IrCo2NiSi8 (R3m)

This crystal was modelled from RuCo2NiSi8 (R3m; itself made from CoSi2 by substitution) by replacing Ru by Ir.

Method
We optimised the atoms and lattice with plane-wave PBE in VASP, keeping the symmetry. For comparison we relaxed it with the machine-learned potential PET-OMat-S.

Computing times, on virtual CPUs of a shared server
Method | k-points | One run
PBE (VASP) | 10×10×10 | 2.2 min on 6 CPUs
PET-OMat-S | n/a | under 1 s on 1 CPU
One run is the wall time to compute the 12-atom cell from scratch, at fixed geometry with those k-points, plus any analysis of its bands, orbitals and charges, which differs between methods.

The density of states is a broadened average over interpolated bands, and can be 20% or more from the value at the Fermi level itself. The properties listed below are for a state with no moment on Co or Ni.

Structure
The crystal is trigonal (R3m). Its primitive cell in extended XYZ format, in Å:
12
Lattice="1.9231 -3.3309 0 3.8462 0 0 -1.9231 -1.1103 12.758" pbc="T T T"
Si 1.923 -3.331 2.238
Si 1.923 -1.11 0.686
Si 1.923 -1.11 5.734
Si 3.846 -2.221 4.225
Si 0 -2.221 8.799
Si 1.923 -3.331 7.247
Si 1.923 -3.331 11.852
Si 1.923 -1.11 10.262
Co 0 -2.221 6.491
Co 1.923 -3.331 9.579
Ni 1.923 -1.11 12.647
Ir 1.923 -1.11 3.167

Properties
Formation energy (eV/atom): PBE gives −0.448, PET-OMat-S gives −0.431
Volume per atom (Å³): PBE gives 13.62, PET-OMat-S gives 13.64
Bulk modulus (GPa): PET-OMat-S gives 147
Density of states within 0.4 eV of E_F (states/eV per atom): PBE gives 0.28

It has no band gap in PBE. The tight-binding model GFN1-xTB disagrees on the volume per atom, giving 14.65 Å³.

Stability
At 0 K, PET-OMat-S finds no imaginary vibration in a supercell of 48 atoms.